Relaxed structures: YNbO4

In YNbO4, one Y atom in 4 was replaced by Mn, In or Gd. All runs used one cell of 24 atoms, in which the atoms and the lattice relaxed.

Mn substituting for Y in YNbO4 (C2/c), 1 in 4, spin-polarized, relaxed in PBEsol (our DFT code):
24
Lattice="0.1762 -5.4534 3.8023 0.1762 5.4534 3.8023 -6.8393 0 -0.0269" pbc="T T T"
O -2.428 -0.337 0.841
Nb -4.233 1.069 0.931
O -6.039 -0.337 1.021
O -4.503 -2.305 2.44
O -4.133 0.326 2.735
O -1.016 3.103 2.669
Nb -5.911 -1.087 2.809
Y -2.48 -1.403 2.876
O -0.435 -2.35 3.022
O -0.789 0.358 2.955
O -3.787 3.148 3.224
O -2.693 -3.148 4.429
O -5.907 2.148 4.406
O -5.915 -0.45 4.59
Y -0.637 -3.997 4.746
Nb -0.637 1.09 4.746
Mn -4.057 1.94 4.733
O -2.199 -0.45 4.876
O -5.421 -3.148 5.037
O -2.207 2.148 5.06
O -0.486 0.358 6.538
Y -5.634 -1.403 6.59
Nb -2.203 -1.087 6.657
O -3.981 0.326 6.731

Mn substituting for Y in YNbO4 (C2/c), 1 in 4, spin-polarized, relaxed in r2SCAN (VASP):
24
Lattice="0.1745 -5.4895 3.7957 0.1745 5.4895 3.7957 -6.9019 0 -0.0208" pbc="T T T"
O -2.456 -0.339 0.828
Nb -4.273 1.103 0.933
O -6.09 -0.339 1.038
O -4.538 -2.299 2.429
O -4.152 0.366 2.743
O -1.023 3.132 2.672
Nb -5.963 -1.122 2.807
Y -2.508 -1.404 2.869
O -0.446 -2.358 3.01
O -0.811 0.362 2.961
O -3.833 3.191 3.232
O -2.719 -3.169 4.436
O -5.972 2.147 4.407
O -5.95 -0.46 4.575
Y -0.647 -4.031 4.739
Nb -0.647 1.102 4.739
Mn -4.098 1.876 4.728
O -2.247 -0.46 4.882
O -5.477 -3.169 5.021
O -2.225 2.147 5.05
O -0.484 0.362 6.517
Y -5.689 -1.404 6.588
Nb -2.234 -1.122 6.65
O -4.044 0.366 6.714

In substituting for Y in YNbO4 (C2/c), 1 in 4, relaxed in PBEsol (our DFT code):
24
Lattice="0.1535 -5.4443 3.7614 0.1535 5.4443 3.7614 -6.9909 0 0.0216" pbc="T T T"
O -2.494 -0.328 0.795
Nb -4.331 1.16 0.954
O -6.168 -0.328 1.113
O -4.583 -2.293 2.481
O -1.076 3.127 2.524
O -4.136 0.377 2.72
Y -2.52 -1.402 2.836
Nb -6.005 -1.163 2.843
Y -5.988 4.043 2.834
O -0.867 0.328 2.988
O -0.441 -2.318 3.124
O -3.925 3.152 3.188
O -2.764 -3.134 4.396
O -6.21 2.267 4.4
O -5.801 -0.355 4.559
Y -0.682 -4.038 4.705
Nb -0.682 1.167 4.705
In -4.177 1.419 4.715
O -2.553 -0.355 4.871
O -5.591 -3.134 5.035
O -2.145 2.267 5.031
O -0.497 0.328 6.421
Nb -2.35 -1.163 6.588
O -4.219 0.377 6.711

In substituting for Y in YNbO4 (C2/c), 1 in 4, relaxed in r2SCAN (VASP):
24
Lattice="0.1484 -5.4728 3.7624 0.1484 5.4728 3.7624 -7.0619 0 0.0339" pbc="T T T"
O -2.502 -0.338 0.78
Nb -4.377 1.191 0.962
O -6.251 -0.338 1.144
O -4.629 -2.306 2.49
O -1.09 3.146 2.534
O -4.161 0.393 2.71
Y -2.552 -1.403 2.84
Y -6.053 4.07 2.846
Nb -6.066 -1.195 2.854
O -0.898 0.338 3.013
O -0.453 -2.327 3.118
O -3.976 3.167 3.196
O -2.796 -3.151 4.41
O -6.272 2.274 4.416
O -5.836 -0.364 4.552
Y -0.697 -4.066 4.707
Nb -0.697 1.202 4.707
In -4.228 1.414 4.724
O -2.62 -0.364 4.896
O -5.66 -3.151 5.038
O -2.184 2.274 5.032
O -0.496 0.338 6.401
Nb -2.39 -1.195 6.594
O -4.295 0.393 6.738

Gd substituting for Y in YNbO4 (C2/c), 1 in 4, spin-polarized, relaxed in PBEsol (our DFT code):
24
Lattice="0.1664 -5.469 3.8069 0.1664 5.469 3.8069 -7.0136 0 -0.0011" pbc="T T T"
O -2.465 -0.348 0.79
Nb -4.342 1.151 0.951
O -6.219 -0.348 1.112
O -4.599 -2.296 2.533
O -1.091 3.168 2.507
O -4.146 0.331 2.68
Y -2.501 -1.414 2.855
Nb -6.019 -1.148 2.851
Y -6.016 4.055 2.853
O -0.871 0.349 3.013
O -0.413 -2.301 3.203
O -3.919 3.173 3.176
O -2.76 -3.172 4.41
O -6.286 2.315 4.411
O -5.836 -0.346 4.594
Y -0.669 -4.056 4.758
Nb -0.669 1.143 4.758
Gd -4.175 1.417 4.758
O -2.515 -0.346 4.921
O -5.591 -3.172 5.106
O -2.065 2.315 5.105
O -0.467 0.349 6.503
Nb -2.332 -1.148 6.665
O -4.205 0.331 6.836

Gd substituting for Y in YNbO4 (C2/c), 1 in 4, spin-polarized, relaxed in r2SCAN (VASP):
24
Lattice="0.1622 -5.5068 3.8085 0.1622 5.5068 3.8085 -7.0956 0 0.0102" pbc="T T T"
O -2.471 -0.361 0.773
Nb -4.394 1.187 0.958
O -6.318 -0.361 1.144
O -4.653 -2.308 2.546
O -1.104 3.194 2.513
O -4.176 0.343 2.665
Y -2.534 -1.417 2.86
Nb -6.095 -1.184 2.862
Y -6.092 4.09 2.865
O -0.909 0.361 3.037
O -0.426 -2.313 3.202
O -3.973 3.199 3.18
O -2.796 -3.198 4.42
O -6.364 2.328 4.429
O -5.889 -0.358 4.585
Y -0.684 -4.091 4.762
Nb -0.684 1.179 4.762
Gd -4.232 1.419 4.767
O -2.575 -0.358 4.949
O -5.668 -3.198 5.114
O -2.1 2.328 5.105
O -0.459 0.361 6.486
Nb -2.369 -1.184 6.672
O -4.288 0.343 6.869
